Trigonal Cr2MoMn from first principles

Cr2MoMn was modelled from V2MoFe (Fm-3m) by replacing V by Cr, then replacing Fe by Mn.

The geometry is from PBEsol (our DFT code, 420 eV cutoff) under symmetry constraints. Values from the machine-learned potential MACE-MPA-0 follow a separate relaxation.

Computing times, on virtual CPUs of a shared AMD EPYC server
Method | k-points | One run
PBEsol (our DFT code) | 10×10×10 | 2.4 min on 1 CPU
r2SCAN (our DFT code) | 10×10×10 | 2.3 min on 1 CPU
SCAN+rVV10 (VASP) | 10×10×10 | not given
MACE-MPA-0 | n/a | under 1 s on 1 CPU
PBEsol+DMFT (w2dynamics) | 14×14×14 | not given
One run is the wall time to compute the 8-atom cell from scratch, at fixed geometry with those k-points, plus any analysis of its bands, orbitals and charges, which differs between methods. DMFT's k-points and times are for primitive cells, which can have fewer atoms, and one run covers its bands and all the iterations of its loop.

To within 0.02 Å, the relaxed crystal has the higher symmetry Fm-3m. In a test of crystals so near a higher symmetry, about one in twenty had stopped over 1 meV per atom short of its minimum. The formation energy's elemental references include antiferromagnetic fcc Mn. Bulk Cr2MoMn was computed with one antiparallel order, which can lower its symmetry. At its relaxed geometry under PBEsol, the parallel order ends within 15 meV per magnetic atom, so the true order is left open.

Trigonal, R-3m (No. 166, hexagonal axes), with a = 4.097 Å, c = 10.031 Å
Cr 6c (0, 0, 0.2500)
Mn 3b (0, 0, 1/2)
Mo 3a (0, 0, 0)

At 0 K, PBEsol finds no imaginary vibration at the zone centre. In PBEsol it is unstable against its elements.

Property | Method and value
Formation energy (eV/atom) | MACE-MPA-0 gives 0.101
Volume per atom (Å³) | MACE-MPA-0 gives 13.03
Bulk modulus (GPa) | MACE-MPA-0 gives 222

Dynamical mean-field theory (PBEsol+DMFT in w2dynamics; U = 4.5 eV and J = 0.7 eV on Cr d; U = 6 eV and J = 0.76 eV on Mn d; U = 3.2 eV and J = 0.53 eV on Mo d) describes the paramagnet at 600 K. Such results depend on U and J. The paramagnet is a Fermi liquid. It has a mass enhancement of 1.5 and unscreened d moments of up to 0.9 μB.